Relaxed structures: Nb2CAs

One point defect at a time was put into Nb2CAs: C vacancy; Nb vacancy; H interstitial. The perfect cell has 32 atoms. Its lattice was held, and the atoms relaxed.

A neutral C vacancy in Nb2CAs (P63/mmc), 32-atom cell, relaxed in r2SCAN (VASP):
{"group": "P-3m1", "cell": {"a": 6.688, "c": 11.869}, "sites": [["As", "2d", "1/3", "2/3", 0.2531], ["As", "6i", 0.1657, 0.3314, 0.7496], ["C", "1a", 0, 0, 0], ["C", "3e", 0, 0.5, 0], ["C", "3f", 0, 0.5, 0.5], ["Nb", "2d", "1/3", "2/3", 0.5952], ["Nb", "2d", "1/3", "2/3", 0.9053], ["Nb", "6i", 0.1674, 0.3348, 0.0949], ["Nb", "6i", 0.1677, 0.3353, 0.4032]]}

A neutral C vacancy in Nb2CAs (P63/mmc), 32-atom cell, relaxed in PBEsol (GPAW):
{"group": "P-3m1", "cell": {"a": 6.595, "c": 11.886}, "sites": [["As", "2d", "1/3", "2/3", 0.2531], ["As", "6i", 0.1656, 0.3312, 0.7496], ["C", "1a", 0, 0, 0], ["C", "3e", 0, 0.5, 0], ["C", "3f", 0, 0.5, 0.5], ["Nb", "2d", "1/3", "2/3", 0.595], ["Nb", "2d", "1/3", "2/3", 0.9052], ["Nb", "6i", 0.1672, 0.3344, 0.0947], ["Nb", "6i", 0.168, 0.336, 0.4034]]}

A neutral Nb vacancy in Nb2CAs (P63/mmc), 32-atom cell, relaxed in r2SCAN (VASP):
{"group": "P3m1", "cell": {"a": 6.688, "c": 11.869}, "sites": [["As", "1a", 0, 0, 0.7489], ["As", "1c", "2/3", "1/3", 0.2501], ["As", "3d", 0.0021, 0.5011, 0.7493], ["As", "3d", 0.1632, 0.3264, 0.2505], ["C", "1b", "1/3", "2/3", 0.4975], ["C", "1b", "1/3", "2/3", 0.9996], ["C", "3d", 0.3317, 0.1659, 0.001], ["C", "3d", 0.3327, 0.1663, 0.4987], ["Nb", "1a", 0, 0, 0.097], ["Nb", "1c", "2/3", "1/3", 0.6007], ["Nb", "1c", "2/3", "1/3", 0.906], ["Nb", "3d", 0.0065, 0.5033, 0.0963], ["Nb", "3d", 0.1599, 0.3198, 0.5901], ["Nb", "3d", 0.1682, 0.3364, 0.9041], ["Nb", "3d", 0.5039, 0.0078, 0.4081]]}

A neutral Nb vacancy in Nb2CAs (P63/mmc), 32-atom cell, relaxed in PBEsol (GPAW):
{"group": "P3m1", "cell": {"a": 6.595, "c": 11.886}, "sites": [["As", "1a", 0, 0, 0.7491], ["As", "1c", "2/3", "1/3", 0.2501], ["As", "3d", 0.0024, 0.5012, 0.7492], ["As", "3d", 0.1618, 0.3235, 0.2518], ["C", "1b", "1/3", "2/3", 0.0001], ["C", "1b", "1/3", "2/3", 0.4976], ["C", "3d", 0.3311, 0.1655, 0.4979], ["C", "3d", 0.3323, 0.1661, 0.001], ["Nb", "1a", 0, 0, 0.0963], ["Nb", "1c", "2/3", "1/3", 0.5997], ["Nb", "1c", "2/3", "1/3", 0.9056], ["Nb", "3d", 0.0048, 0.5024, 0.096], ["Nb", "3d", 0.161, 0.3221, 0.5904], ["Nb", "3d", 0.1676, 0.3352, 0.9045], ["Nb", "3d", 0.5033, 0.0067, 0.4077]]}

A neutral H interstitial in Nb2CAs (P63/mmc), 32-atom cell, relaxed in r2SCAN (VASP):
{"group": "P3m1", "cell": {"a": 6.688, "c": 11.869}, "sites": [["As", "1b", "1/3", "2/3", 0.2497], ["As", "1c", "2/3", "1/3", 0.7506], ["As", "3d", 0.1715, 0.3429, 0.7534], ["As", "3d", 0.3338, 0.1669, 0.2504], ["C", "1a", 0, 0, 0.0004], ["C", "1a", 0, 0, 0.4842], ["C", "3d", 0.5014, 0.0028, 0.0013], ["C", "3d", 0.5021, 0.0042, 0.502], ["H", "1a", 0, 0, 0.6549], ["Nb", "1b", "1/3", "2/3", 0.5923], ["Nb", "1b", "1/3", "2/3", 0.9116], ["Nb", "1c", "2/3", "1/3", 0.0954], ["Nb", "1c", "2/3", "1/3", 0.4068], ["Nb", "3d", 0.1663, 0.3326, 0.0951], ["Nb", "3d", 0.1678, 0.3357, 0.4056], ["Nb", "3d", 0.3243, 0.1621, 0.5964], ["Nb", "3d", 0.3341, 0.1671, 0.9056]]}

A neutral H interstitial in Nb2CAs (P63/mmc), 32-atom cell, relaxed in PBEsol (GPAW):
{"group": "P3m1", "cell": {"a": 6.595, "c": 11.886}, "sites": [["As", "1b", "1/3", "2/3", 0.2497], ["As", "1c", "2/3", "1/3", 0.7506], ["As", "3d", 0.1716, 0.3432, 0.7529], ["As", "3d", 0.3338, 0.1669, 0.2504], ["C", "1a", 0, 0, 0.0004], ["C", "1a", 0, 0, 0.4877], ["C", "3d", 0.5012, 0.0024, 0.0012], ["C", "3d", 0.5015, 0.0029, 0.5014], ["H", "1a", 0, 0, 0.6583], ["Nb", "1b", "1/3", "2/3", 0.5923], ["Nb", "1b", "1/3", "2/3", 0.9113], ["Nb", "1c", "2/3", "1/3", 0.0952], ["Nb", "1c", "2/3", "1/3", 0.4064], ["Nb", "3d", 0.1663, 0.3325, 0.0952], ["Nb", "3d", 0.1677, 0.3354, 0.4055], ["Nb", "3d", 0.3272, 0.1636, 0.5958], ["Nb", "3d", 0.3338, 0.1669, 0.9055]]}
